Relaxed structures: InAl3P3Sb

In InAl3P3Sb, every Sb atom was replaced by As or Bi. Each began in the structure of InAl3P3Sb, and the atoms and the lattice relaxed within its symmetry.

InAl3P3Sb (P3m1), relaxed in LAK (VASP):
{"group": "P3m1", "cell": {"a": 4.09, "c": 13.535}, "sites": [["Al", "1a", 0, 0, 0.7321], ["Al", "1c", "2/3", "1/3", 0.0118], ["Al", "1c", "2/3", "1/3", 0.502], ["In", "1a", 0, 0, 0.2575], ["P", "1a", 0, 0, 0.4492], ["P", "1c", "2/3", "1/3", 0.187], ["P", "1c", "2/3", "1/3", 0.679], ["Sb", "1a", 0, 0, 0.9313]]}

InAl3P3Sb (P3m1), relaxed in r2SCANh (VASP):
{"group": "P3m1", "cell": {"a": 4.047, "c": 13.371}, "sites": [["Al", "1a", 0, 0, 0.7327], ["Al", "1c", "2/3", "1/3", 0.0114], ["Al", "1c", "2/3", "1/3", 0.5017], ["In", "1a", 0, 0, 0.2569], ["P", "1a", 0, 0, 0.4484], ["P", "1c", "2/3", "1/3", 0.1877], ["P", "1c", "2/3", "1/3", 0.6799], ["Sb", "1a", 0, 0, 0.9313]]}

InAl3P3As (P3m1), relaxed in LDA (GPAW):
{"group": "P3m1", "cell": {"a": 3.935, "c": 12.954}, "sites": [["Al", "1a", 0, 0, 0.7447], ["Al", "1c", "2/3", "1/3", 0.5049], ["Al", "1c", "2/3", "1/3", 0.9983], ["As", "1a", 0, 0, 0.9334], ["In", "1a", 0, 0, 0.2536], ["P", "1a", 0, 0, 0.4482], ["P", "1c", "2/3", "1/3", 0.1794], ["P", "1c", "2/3", "1/3", 0.6876]]}

InAl3P3As (P3m1), relaxed in LAK (VASP):
{"group": "P3m1", "cell": {"a": 4.001, "c": 13.197}, "sites": [["Al", "1a", 0, 0, 0.7448], ["Al", "1c", "2/3", "1/3", 0.5061], ["Al", "1c", "2/3", "1/3", 0.998], ["As", "1a", 0, 0, 0.9332], ["In", "1a", 0, 0, 0.2531], ["P", "1a", 0, 0, 0.4495], ["P", "1c", "2/3", "1/3", 0.1777], ["P", "1c", "2/3", "1/3", 0.6875]]}

InAl3P3As (P3m1), relaxed in r2SCANh (VASP):
{"group": "P3m1", "cell": {"a": 3.963, "c": 13.055}, "sites": [["Al", "1a", 0, 0, 0.745], ["Al", "1c", "2/3", "1/3", 0.5057], ["Al", "1c", "2/3", "1/3", 0.9978], ["As", "1a", 0, 0, 0.9333], ["In", "1a", 0, 0, 0.2533], ["P", "1a", 0, 0, 0.4487], ["P", "1c", "2/3", "1/3", 0.1784], ["P", "1c", "2/3", "1/3", 0.6878]]}

InAl3P3Bi (P3m1), relaxed in PBEsol (our DFT code):
{"group": "P3m1", "cell": {"a": 4.066, "c": 13.48}, "sites": [["Al", "1a", 0, 0, 0.7258], ["Al", "1c", "2/3", "1/3", 0.0175], ["Al", "1c", "2/3", "1/3", 0.5], ["Bi", "1a", 0, 0, 0.9285], ["In", "1a", 0, 0, 0.2598], ["P", "1a", 0, 0, 0.4494], ["P", "1c", "2/3", "1/3", 0.1921], ["P", "1c", "2/3", "1/3", 0.677]]}

InAl3P3Bi (P3m1), relaxed in LDA (GPAW):
{"group": "P3m1", "cell": {"a": 4.033, "c": 13.371}, "sites": [["Al", "1a", 0, 0, 0.7264], ["Al", "1c", "2/3", "1/3", 0.0173], ["Al", "1c", "2/3", "1/3", 0.4998], ["Bi", "1a", 0, 0, 0.9287], ["In", "1a", 0, 0, 0.2597], ["P", "1a", 0, 0, 0.4488], ["P", "1c", "2/3", "1/3", 0.1922], ["P", "1c", "2/3", "1/3", 0.6771]]}

InAl3P3Bi (P3m1), relaxed in LAK (VASP):
{"group": "P3m1", "cell": {"a": 4.12, "c": 13.673}, "sites": [["Al", "1a", 0, 0, 0.7276], ["Al", "1c", "2/3", "1/3", 0.0173], ["Al", "1c", "2/3", "1/3", 0.5007], ["Bi", "1a", 0, 0, 0.9306], ["In", "1a", 0, 0, 0.2584], ["P", "1a", 0, 0, 0.4487], ["P", "1c", "2/3", "1/3", 0.1905], ["P", "1c", "2/3", "1/3", 0.6762]]}

InAl3P3Bi (P3m1), relaxed in HSE06 (our DFT code):
{"group": "P3m1", "cell": {"a": 4.081, "c": 13.482}, "sites": [["Al", "1a", 0, 0, 0.7287], ["Al", "1c", "2/3", "1/3", 0.0155], ["Al", "1c", "2/3", "1/3", 0.5006], ["Bi", "1a", 0, 0, 0.9303], ["In", "1a", 0, 0, 0.258], ["P", "1a", 0, 0, 0.4485], ["P", "1c", "2/3", "1/3", 0.1907], ["P", "1c", "2/3", "1/3", 0.6776]]}

InAl3P3As (P3m1), held on the lattice of InAl3P3Sb, relaxed in r2SCAN (our DFT code):
{"group": "P3m1", "cell": {"a": 4.058, "c": 13.401}, "sites": [["Al", "1a", 0, 0, 0.7454], ["Al", "1c", "2/3", "1/3", 0.5058], ["Al", "1c", "2/3", "1/3", 0.9981], ["As", "1a", 0, 0, 0.9337], ["In", "1a", 0, 0, 0.2524], ["P", "1a", 0, 0, 0.4484], ["P", "1c", "2/3", "1/3", 0.1785], ["P", "1c", "2/3", "1/3", 0.6876]]}

InAl3P3As (P3m1), held on the lattice of InAl3P3Sb, relaxed in PBEsol (our DFT code):
{"group": "P3m1", "cell": {"a": 4.046, "c": 13.346}, "sites": [["Al", "1a", 0, 0, 0.7449], ["Al", "1c", "2/3", "1/3", 0.5054], ["Al", "1c", "2/3", "1/3", 0.9984], ["As", "1a", 0, 0, 0.9337], ["In", "1a", 0, 0, 0.2528], ["P", "1a", 0, 0, 0.4482], ["P", "1c", "2/3", "1/3", 0.1792], ["P", "1c", "2/3", "1/3", 0.6875]]}

InAl3P3As (P3m1), held on the lattice of InAl3P3Sb, relaxed in LDA (GPAW):
{"group": "P3m1", "cell": {"a": 4.013, "c": 13.239}, "sites": [["Al", "1a", 0, 0, 0.745], ["Al", "1c", "2/3", "1/3", 0.505], ["Al", "1c", "2/3", "1/3", 0.9987], ["As", "1a", 0, 0, 0.9338], ["In", "1a", 0, 0, 0.2528], ["P", "1a", 0, 0, 0.4476], ["P", "1c", "2/3", "1/3", 0.1798], ["P", "1c", "2/3", "1/3", 0.6873]]}

InAl3P3As (P3m1), held on the lattice of InAl3P3Sb, relaxed in LAK (VASP):
{"group": "P3m1", "cell": {"a": 4.09, "c": 13.534}, "sites": [["Al", "1a", 0, 0, 0.7451], ["Al", "1c", "2/3", "1/3", 0.5064], ["Al", "1c", "2/3", "1/3", 0.9985], ["As", "1a", 0, 0, 0.9337], ["In", "1a", 0, 0, 0.252], ["P", "1a", 0, 0, 0.4491], ["P", "1c", "2/3", "1/3", 0.1779], ["P", "1c", "2/3", "1/3", 0.6872]]}

InAl3P3As (P3m1), held on the lattice of InAl3P3Sb, relaxed in HSE06 (our DFT code):
{"group": "P3m1", "cell": {"a": 4.056, "c": 13.375}, "sites": [["Al", "1a", 0, 0, 0.7451], ["Al", "1c", "2/3", "1/3", 0.5057], ["Al", "1c", "2/3", "1/3", 0.9983], ["As", "1a", 0, 0, 0.9338], ["In", "1a", 0, 0, 0.2524], ["P", "1a", 0, 0, 0.4483], ["P", "1c", "2/3", "1/3", 0.179], ["P", "1c", "2/3", "1/3", 0.6876]]}
